Crystal record: Sc2Co2Al (Immm)

The starting structure is a calculated one from the Open Quantum Materials Database.

The geometry is from r2SCAN (our DFT code, 500 eV cutoff) under symmetry constraints. Values from the hybrid HSE06 (our DFT code), PBEsol (our DFT code) and the machine-learned potential PET-OMat-S follow a separate relaxation.

Computing times, on virtual CPUs of a shared AMD EPYC server
Method | k-points | One run
r2SCAN (our DFT code) | 12×12×12 | 2.1 min on 1 CPU
PBEsol (our DFT code) | 12×12×12 | 65 s on 1 CPU
OFR2 (VASP) | 12×12×12 | not given
r2SCAN (our DFT code, second run) | 12×12×12 | 84 s on 1 CPU
HSE06 (our DFT code) | 10×10×10 | 1.9 min on 8 CPUs
PET-OMat-S | n/a | under 1 s on 1 CPU
PBEsol+DMFT (w2dynamics) | 10×10×10 | not given
One run is the wall time to compute the 5-atom cell from scratch, at fixed geometry with those k-points, plus any analysis of its bands, orbitals and charges, which differs between methods. DMFT's k-points and times are for primitive cells, which can have fewer atoms, and one run covers its bands and all the iterations of its loop.

The properties listed below are for a state with no moment on Co. HSE06 tends to make a metal's bands too wide and its moments too large, so a GGA is often nearer to measurement. The density of states is a broadened average over interpolated bands, and can be 20% or more from the value at the Fermi level itself.

Property | r2SCAN | HSE06 | PBEsol | PET-OMat-S
Formation energy (eV/atom) | −0.379 | −0.236 | −0.482 | −0.478
Volume per atom (Å³) | 15.67 | 15.52 | 15.35 | 15.96
Bulk modulus (GPa) | 123 | n/a | 125 | 114
Density of states at E_F (states/eV per atom) | 0.79 | 0.39 | 0.81 | n/a
Shear modulus (GPa) | 39 | n/a | 42 | 41
Debye temperature from elasticity (K) | 375 | n/a | 386 | 386
Highest phonon at Γ (cm⁻¹) | n/a | n/a | 364 | 348

It has no band gap in r2SCAN, and the states at the Fermi level are mainly Co d and Sc d. It has none in HSE06 either. Dynamical mean-field theory (PBEsol+DMFT in w2dynamics; U = 7.3 eV and J = 0.88 eV on Co d) describes the paramagnet at 600 K. Such results depend on U and J. The paramagnet is a Fermi liquid. It has a mass enhancement of 1.2 and no large unscreened d moment.

At 0 K, PBEsol finds no imaginary vibration at the zone centre.

The crystal is orthorhombic (Immm). Its primitive cell in POSCAR format:
Sc2Co2Al
1.0
-1.9674 2.6103 3.8137
1.9674 -2.6103 3.8137
1.9674 2.6103 -3.8137
Al Sc Co
1 2 2
Direct
0 0.5 0.5
0.2941 0.2941 0
0.7059 0.7059 0
0.2785 0 0.2785
0.7215 0 0.7215